Relaxed structures: Ge4SSeTe2

Sheets with different numbers of (001) layers were taken from layered Ge4SSeTe2, stacked as in the bulk. Indices refer to the conventional cell of the ordered crystal (Pm). Each sheet stands free in vacuum, and its atoms and in-plane lattice relaxed.

Ge4SSeTe2 (Pm), relaxed in rev-vdW-DF2 (VASP):
{"group": "Pm", "cell": {"a": 4.467, "b": 4.01, "c": 11.37, "beta": 90.58}, "sites": [["Ge", "1a", 0.5649, 0, 0.3579], ["Ge", "1a", 0.9313, 0, 0.8722], ["Ge", "1b", 0.1549, 0.5, 0.121], ["Ge", "1b", 0.3639, 0.5, 0.6233], ["S", "1a", 0.4987, 0, 0.1479], ["Se", "1a", 0.9864, 0, 0.6487], ["Te", "1b", 0.5031, 0.5, 0.8666], ["Te", "1b", 0.9968, 0.5, 0.3623]]}

A sheet of Ge4SSeTe2 (Pm), 1 layer, relaxed in rev-vdW-DF2 (VASP):
8
Lattice="4.4204 0 0 0 4.03 0 0 0 21.3794" pbc="T T F"
Ge 1.767 2.015 6.589
Se 0.047 0 6.666
Ge 4.174 0 9.197
Te 2.248 2.015 9.304
Ge 0.56 2.015 12.273
S 2.125 0 12.43
Ge 2.411 0 14.801
Te 4.349 2.015 14.995

A sheet of Ge4SSeTe2 (Pm), 2 layers, relaxed in rev-vdW-DF2 (VASP):
16
Lattice="4.4574 0 0 0 4.0141 0 0 0 32.7124" pbc="T T F"
Ge 1.801 2.007 6.578
Se 0.083 0 6.69
Ge 4.231 0 9.226
Te 2.302 2.007 9.289
Ge 0.553 2.007 12.182
S 2.096 0 12.461
Ge 2.384 0 14.856
Te 4.318 2.007 14.882
Ge 1.594 2.007 17.871
Se 4.354 0 18.125
Te 2.144 2.007 20.599
Ge 4.058 0 20.678
Ge 0.511 2.007 23.573
S 2.073 0 23.746
Ge 2.373 0 26.119
Te 4.314 2.007 26.299
